Relaxed structures: Fe2CoNiB4

The Co and Ni atoms of Fe2CoNiB4 were arranged in different patterns on the sites that they share. All patterns used one cell of 16 atoms with 4 of these sites, and the atoms and the lattice relaxed.

Fe2CoNiB4 (Pm), Amm2 order, spin-polarized, relaxed in r2SCAN (VASP):
{"group": "Pm", "cell": {"a": 2.885, "b": 5.954, "c": 3.922, "beta": 111.57}, "sites": [["B", "1a", 0.4295, 0, 0.8588], ["B", "1b", 0.427, 0.5, 0.8538], ["B", "2c", 0.5724, 0.2538, 0.1449], ["Co", "1b", 0.139, 0.5, 0.2777], ["Fe", "2c", 0.8583, 0.2465, 0.7169], ["Ni", "1a", 0.1431, 0, 0.2861]]}

Fe2CoNiB4 (started in Pm), Amm2 order, spin-polarized, relaxed in PBEsol (VASP) (doubtful: it relaxed to a cell whose proportions differ from the given one's by over 8%):
{"group": "Amm2", "cell": {"a": 6.013, "b": 2.83, "c": 7.225}, "sites": [["B", "2a", 0, 0, 0.4282], ["B", "2b", 0.5, 0, 0.4251], ["B", "4c", 0.2545, 0, 0.5731], ["Co", "2b", 0.5, 0, 0.1375], ["Fe", "4c", 0.245, 0, 0.8604], ["Ni", "2a", 0, 0, 0.1423]]}

Fe2CoNiB4 (Cm), spin-polarized, relaxed in r2SCAN (VASP) (doubtful):
{"group": "Cm", "cell": {"a": 5.77, "b": 5.95, "c": 3.927, "beta": 111.55}, "sites": [["B", "2a", 0.2084, 0, 0.8467], ["B", "2a", 0.218, 0.5, 0.8593], ["B", "4b", 0.2853, 0.2486, 0.1417], ["Co", "2a", 0.0686, 0, 0.2708], ["Fe", "4b", 0.4278, 0.2465, 0.714], ["Ni", "2a", 0.0726, 0.5, 0.2871]]}

Fe2CoNiB4 (Cm), spin-polarized, relaxed in PBEsol (VASP) (doubtful: it relaxed to a cell whose proportions differ from the given one's by over 8%):
{"group": "Cm", "cell": {"a": 5.661, "b": 5.998, "c": 3.888, "beta": 111.33}, "sites": [["B", "2a", 0.2061, 0, 0.8437], ["B", "2a", 0.2183, 0.5, 0.8567], ["B", "4b", 0.2858, 0.2485, 0.1429], ["Co", "2a", 0.0673, 0, 0.2691], ["Fe", "4b", 0.4291, 0.2443, 0.7172], ["Ni", "2a", 0.0724, 0.5, 0.2856]]}

Fe2CoNiB4 (Pm), Pm order, spin-polarized, relaxed in r2SCAN (VASP):
{"group": "Pm", "cell": {"a": 3.925, "b": 2.973, "c": 5.667, "beta": 108.53}, "sites": [["B", "1a", 0.1385, 0, 0.2886], ["B", "1a", 0.6422, 0, 0.7847], ["B", "1b", 0.3603, 0.5, 0.2186], ["B", "1b", 0.8511, 0.5, 0.7105], ["Co", "1a", 0.706, 0, 0.4313], ["Fe", "1b", 0.2818, 0.5, 0.5714], ["Fe", "1b", 0.7876, 0.5, 0.0709], ["Ni", "1a", 0.2141, 0, 0.9302]]}

Fe2CoNiB4 (Pm), Pm order, spin-polarized, relaxed in PBEsol (VASP) (doubtful: it relaxed to a cell whose proportions differ from the given one's by over 8%):
{"group": "Pm", "cell": {"a": 3.884, "b": 3.004, "c": 5.576, "beta": 109.07}, "sites": [["B", "1a", 0.1365, 0, 0.2897], ["B", "1a", 0.6395, 0, 0.7852], ["B", "1b", 0.3625, 0.5, 0.2184], ["B", "1b", 0.8513, 0.5, 0.71], ["Co", "1a", 0.7034, 0, 0.4322], ["Fe", "1b", 0.2839, 0.5, 0.5692], ["Fe", "1b", 0.7921, 0.5, 0.0719], ["Ni", "1a", 0.2122, 0, 0.9296]]}
